Relaxed structures: Bi

The crystal structure of Bi was changed from R-3m to P21/m, hcp or bcc. The composition was held, and the atoms and the lattice relaxed within each structure's symmetry.

Bi (R-3m), relaxed in PBE (VASP):
{"group": "R-3m", "cell": {"a": 4.585, "c": 12.14}, "sites": [["Bi", "6c", 0, 0, 0.2337]]}

Bi (Pm-3m), unstable to distortion according to a learned potential, relaxed in PBE (VASP):
{"group": "Pm-3m", "cell": {"a": 3.277}, "sites": [["Bi", "1b", 0.5, 0.5, 0.5]]}

Bi (P63/mmc), unstable to distortion according to a learned potential, relaxed in PBE (VASP):
{"group": "P6_3/mmc", "cell": {"a": 3.524, "c": 5.883}, "sites": [["Bi", "2c", "1/3", "2/3", 0.25]]}

Bi (P63/mmc), unstable to distortion according to a learned potential, relaxed in LDA (GPAW):
{"group": "P6_3/mmc", "cell": {"a": 3.44, "c": 5.705}, "sites": [["Bi", "2c", "1/3", "2/3", 0.25]]}

Bi (P63/mmc), unstable to distortion according to a learned potential, relaxed in r2SCAN (GPAW):
{"group": "P6_3/mmc", "cell": {"a": 3.507, "c": 5.849}, "sites": [["Bi", "2c", "1/3", "2/3", 0.25]]}

Bi (Im-3m), unstable to distortion according to a learned potential, relaxed in PBE (VASP):
{"group": "Im-3m", "cell": {"a": 3.988}, "sites": [["Bi", "2a", 0, 0, 0]]}

Bi (Im-3m), unstable to distortion according to a learned potential, relaxed in LDA (GPAW):
{"group": "Im-3m", "cell": {"a": 3.888}, "sites": [["Bi", "2a", 0, 0, 0]]}

Bi (Im-3m), unstable to distortion according to a learned potential, relaxed in r2SCAN (GPAW):
{"group": "Im-3m", "cell": {"a": 3.969}, "sites": [["Bi", "2a", 0, 0, 0]]}
